Relaxed structures: PtSn2Nb2S10

Hydrostatic pressure was applied to PtSn2Nb2S10. The atoms and the lattice relaxed at each pressure.

PtSn2Nb2S10 (P-3m1), relaxed in r2SCAN+D3(BJ) (VASP):
{"group": "P-3m1", "cell": {"a": 3.525, "c": 28.909}, "sites": [["Nb", "2c", 0, 0, 0.0996], ["Pt", "1b", 0, 0, 0.5], ["S", "2d", "1/3", "2/3", 0.15], ["S", "2d", "1/3", "2/3", 0.3548], ["S", "2d", "1/3", "2/3", 0.5429], ["S", "2d", "1/3", "2/3", 0.7495], ["S", "2d", "1/3", "2/3", 0.9508], ["Sn", "2c", 0, 0, 0.3027]]}

PtSn2Nb2S10 (P-3m1), at 2 GPa, relaxed in r2SCAN+D3(BJ) (VASP):
{"group": "P-3m1", "cell": {"a": 3.505, "c": 27.853}, "sites": [["Nb", "2c", 0, 0, 0.1002], ["Pt", "1b", 0, 0, 0.5], ["S", "2d", "1/3", "2/3", 0.1525], ["S", "2d", "1/3", "2/3", 0.3578], ["S", "2d", "1/3", "2/3", 0.5445], ["S", "2d", "1/3", "2/3", 0.7504], ["S", "2d", "1/3", "2/3", 0.9522], ["Sn", "2c", 0, 0, 0.3037]]}

PtSn2Nb2S10 (P-3m1), at 2 GPa, relaxed in rev-vdW-DF2 (VASP):
{"group": "P-3m1", "cell": {"a": 3.513, "c": 27.596}, "sites": [["Nb", "2c", 0, 0, 0.1003], ["Pt", "1b", 0, 0, 0.5], ["S", "2d", "1/3", "2/3", 0.1535], ["S", "2d", "1/3", "2/3", 0.3596], ["S", "2d", "1/3", "2/3", 0.5454], ["S", "2d", "1/3", "2/3", 0.7517], ["S", "2d", "1/3", "2/3", 0.953], ["Sn", "2c", 0, 0, 0.3039]]}

PtSn2Nb2S10 (P-3m1), at 4 GPa, relaxed in r2SCAN+D3(BJ) (VASP):
{"group": "P-3m1", "cell": {"a": 3.487, "c": 27.19}, "sites": [["Nb", "2c", 0, 0, 0.1004], ["Pt", "1b", 0, 0, 0.5], ["S", "2d", "1/3", "2/3", 0.154], ["S", "2d", "1/3", "2/3", 0.3595], ["S", "2d", "1/3", "2/3", 0.5457], ["S", "2d", "1/3", "2/3", 0.7513], ["S", "2d", "1/3", "2/3", 0.9533], ["Sn", "2c", 0, 0, 0.3041]]}

PtSn2Nb2S10 (P-3m1), at 4 GPa, relaxed in rev-vdW-DF2 (VASP):
{"group": "P-3m1", "cell": {"a": 3.494, "c": 26.957}, "sites": [["Nb", "2c", 0, 0, 0.1006], ["Pt", "1b", 0, 0, 0.5], ["S", "2d", "1/3", "2/3", 0.1551], ["S", "2d", "1/3", "2/3", 0.3615], ["S", "2d", "1/3", "2/3", 0.5466], ["S", "2d", "1/3", "2/3", 0.7524], ["S", "2d", "1/3", "2/3", 0.954], ["Sn", "2c", 0, 0, 0.3045]]}

PtSn2Nb2S10 (P-3m1), at 6 GPa, relaxed in r2SCAN+D3(BJ) (VASP):
{"group": "P-3m1", "cell": {"a": 3.47, "c": 26.698}, "sites": [["Nb", "2c", 0, 0, 0.1007], ["Pt", "1b", 0, 0, 0.5], ["S", "2d", "1/3", "2/3", 0.1552], ["S", "2d", "1/3", "2/3", 0.361], ["S", "2d", "1/3", "2/3", 0.5466], ["S", "2d", "1/3", "2/3", 0.7517], ["S", "2d", "1/3", "2/3", 0.954], ["Sn", "2c", 0, 0, 0.3046]]}

PtSn2Nb2S10 (P-3m1), at 6 GPa, relaxed in rev-vdW-DF2 (VASP):
{"group": "P-3m1", "cell": {"a": 3.477, "c": 26.482}, "sites": [["Nb", "2c", 0, 0, 0.1008], ["Pt", "1b", 0, 0, 0.5], ["S", "2d", "1/3", "2/3", 0.1563], ["S", "2d", "1/3", "2/3", 0.363], ["S", "2d", "1/3", "2/3", 0.5475], ["S", "2d", "1/3", "2/3", 0.7529], ["S", "2d", "1/3", "2/3", 0.9548], ["Sn", "2c", 0, 0, 0.305]]}
